Relaxed structures: In2SeS

Films of In2SeS with (100) faces were cut to different thicknesses. Each has the bulk's composition, and bare surfaces. Indices refer to the conventional cell of the ordered crystal (Pmn21). The in-plane lattice was held at the bulk's, and all atoms relaxed.

The (100) surface of In2SeS (Pmn21), 6.1 Å film, relaxed in PBE (GPAW):
12
Lattice="4.9217 0 0 0 10.868 0 0 0 17.0923" pbc="T T F"
Se 3.065 1.736 6.201
S 4.194 9.152 6.383
In 3.955 4.008 6.752
In 3.712 6.855 6.8
In 1.872 1.271 8.546
S 0.845 3.689 8.546
Se 1.543 7.101 8.546
In 0.521 9.644 8.546
In 3.955 4.008 10.341
In 3.712 6.855 10.292
S 4.194 9.152 10.709
Se 3.065 1.736 10.891
